Relaxed structures: Mg3MnTe4

In Mg3MnTe4, one Mn atom in 4 was replaced by Cu or Sb. All runs used one cell of 32 atoms, in which the atoms and the lattice relaxed.

Cu substituting for Mn in Mg3MnTe4 (P-4m2), 1 in 4, spin-polarized, relaxed in PBE (VASP):
{"group": "I-4m2", "cell": {"a": 9.052, "c": 25.923}, "sites": [["Cu", "2a", 0, 0, 0], ["Mg", "2c", 0, 0.5, 0.25], ["Mg", "2d", 0, 0.5, 0.75], ["Mg", "4e", 0, 0, 0.2504], ["Mg", "16j", 0.2475, 0.2494, 0.878], ["Mn", "2b", 0, 0, 0.5], ["Mn", "4f", 0, 0.5, 0.5012], ["Te", "8i", 0, 0.2442, 0.9437], ["Te", "8i", 0, 0.2495, 0.1863], ["Te", "8i", 0, 0.2504, 0.6857], ["Te", "8i", 0, 0.2517, 0.442]]}

Sb substituting for Mn in Mg3MnTe4 (P-4m2), 1 in 4, spin-polarized, relaxed in PBE (VASP):
{"group": "I-4m2", "cell": {"a": 9.277, "c": 25.502}, "sites": [["Mg", "2c", 0, 0.5, 0.25], ["Mg", "2d", 0, 0.5, 0.75], ["Mg", "4e", 0, 0, 0.2473], ["Mg", "16j", 0.2455, 0.2463, 0.376], ["Mn", "2b", 0, 0, 0.5], ["Mn", "4f", 0, 0.5, 0.004], ["Sb", "2a", 0, 0, 0], ["Te", "8i", 0, 0.247, 0.4409], ["Te", "8i", 0, 0.2473, 0.6887], ["Te", "8i", 0, 0.2517, 0.1852], ["Te", "8i", 0, 0.278, 0.9369]]}
